Crystal record: HfRhPt (Imm2)

HfRhPt was built from TaRhPt (Imm2) by replacing Ta by Hf.

Method
Structure relaxed by r2SCAN in our DFT code. Relaxed separately: PBEsol (our DFT code).

Computing times, on virtual CPUs of a shared AMD EPYC server
Method | k-points | One run
r2SCAN (our DFT code) | 15×15×15 | 3.1 min on 1 CPU
PBEsol (our DFT code) | 15×15×15 | 88 s on 1 CPU
MS-PBEl (VASP) | 15×15×15 | not given
r2SCAN+SOC (our DFT code) | 15×15×15 | 2.2 min on 2 CPUs
HSE06 (our DFT code) | 12×12×12 | 60 s on 8 CPUs
PBEsol+DMFT (w2dynamics) | 14×14×14 | not given
One run is the wall time to compute the 3-atom cell from scratch, at fixed geometry with those k-points, plus any analysis of its bands, orbitals and charges, which differs between methods. DMFT's k-points and times are for primitive cells, which can have fewer atoms, and one run covers its bands and all the iterations of its loop.

The plasma energy is the unscreened one, from the bands' slopes on the Fermi surface, which was sampled on a fine grid of its own, and not on the k-mesh. It is not the plasmon's energy, which is shifted by transitions between bands. Among metals that have been measured, Drude fits to optical data mostly come within 10% of such values for simple and noble metals. They are up to about 40% lower for transition metals and their compounds, and lower still for strongly correlated ones. The mean over directions is a root mean square. Spin-orbit coupling can matter with Hf and Pt: in tests on metals with 5d elements, it lowered the plasma energy by 5% typically and 17% at most. The product ρλ of resistivity and mean free path follows from the Fermi surface alone, which was sampled on a fine grid of its own, and not on the k-mesh. It assumes one mean free path λ for all electrons, and gives neither ρ nor λ by itself. The smaller it is, the less resistivity a thin film's or wire's surfaces add. As a guide to real films it is rough: among metals that have been measured, fits to resistivity against thickness match it for some, and are larger for most, at times tenfold. The mean over directions is a harmonic one. Spin-orbit coupling can matter with Hf and Pt: in tests on W and Pt, it raised ρλ by 10 to 25%.

Structure
The crystal is orthorhombic (Imm2). Its primitive cell in POSCAR format:
HfRhPt
1.0
-3.0318 0 0
0 3.6329 0
1.5159 -1.8164 -4.5038
Rh Hf Pt
1 1 1
Direct
0.6537 0.6537 0.3074
0.0015 0.0015 0.003
0.3338 0.3338 0.6676

Stability
At 0 K, PBEsol finds an imaginary vibration in a supercell of 375 atoms, which may only come from too few k-points. The hybrid HSE06 in our DFT code relaxes the crystal into a higher symmetry, or very nearly so.

Properties
Property | r2SCAN | PBEsol
Formation energy (eV/atom) | −0.841 | −0.767
Volume per atom (Å³) | 16.54 | 16.16
Drude plasma energy (mean over directions), in eV | 4.44 | 4.42
Resistivity times mean free path, ρλ (mean over directions), in 10⁻¹⁶ Ω m² | 11.8 | 11.5

It has no band gap in r2SCAN. Dynamical mean-field theory (PBEsol+DMFT in w2dynamics; U = 4.5 eV and J = 0.67 eV on Rh d) describes the paramagnet at 600 K. Such results depend on U and J. The paramagnet is a Fermi liquid. It has a mass enhancement of 1.1 and no large unscreened d moment.